MgHg2Zn2S5 (C2221)

MgHg2Zn2S5 was modelled from MgHg2Zn2Te5 (I-4m2; itself made from MgHg4Te5 by substitution) by rearranging the Mg and Zn atoms into a pattern of space group C2221, then replacing Te by S.

Method
We optimised the atoms and lattice with plane-wave HSE06 in VASP, keeping the symmetry. For comparison we relaxed it with r2SCAN (VASP).

Computing times, on virtual CPUs of a shared Intel Xeon server
Method | k-points | One run
HSE06 (VASP) | 2×2×2 | 6.2 min on 16 CPUs
r2SCAN (VASP) | 4×4×4 | 3.3 min on 12 CPUs
revPBE0 (VASP) | 2×2×2 | 3.4 min on 16 CPUs
One run is the wall time to compute the 20-atom cell from scratch, at fixed geometry with those k-points, plus any analysis of its bands, orbitals and charges, which differs between methods. Semilocal runs correct the energies, forces and stresses of HSE06 (VASP) for a coarse k-mesh, and a single run's time leaves them out.

Spin-orbit coupling is left out of the properties listed below, though the crystal holds Hg. The formation energy's elemental references include the S8 molecule. The HSE06 k-mesh is coarse, which can put its gap about 0.1 eV off.

Properties
Method | Band gap (eV) | Formation energy (eV/atom) | Volume per atom (Å³)
HSE06 | 1.77 | −0.759 | 22.78
r2SCAN | 1.15 | −0.784 | 22.64

In HSE06 the gap is direct; the valence edge is mainly S p; the conduction edge is mainly Hg s and S s. revPBE0 typically makes a semiconductor's gap 0.6 eV too wide. The hybrid revPBE0 in the program VASP disagrees on the band gap, giving 2.47 eV.

Stability
At 0 K, the machine-learned potential PET-OMat-S finds no imaginary vibration in a supercell of 80 atoms.

Structure
The crystal is orthorhombic (C2221). Its primitive cell in fractional coordinates:
a, b, c = 5.654, 5.657, 14.524 Å; α, β, γ = 101.23°, 90°, 90°
Zn 0 0.5 0.0001
Zn 0.5 0 0.9999
Zn 0 0.9078 0.8155
Zn 0.5 0.5922 0.1845
Mg 0.5 0.4076 0.8152
Mg 0 0.0924 0.1848
S 0.75 0.0022 0.5
S 0.25 0.4978 0.5
S 0.7441 0.3965 0.2782
S 0.2559 0.8816 0.2782
S 0.7431 0.7885 0.0903
S 0.2569 0.3018 0.0903
S 0.7569 0.1982 0.9097
S 0.2431 0.7115 0.9097
S 0.7559 0.6184 0.7218
S 0.2441 0.1035 0.7218
Hg 0 0.3059 0.6118
Hg 0.5 0.805 0.6099
Hg 0.5 0.1941 0.3882
Hg 0 0.695 0.3901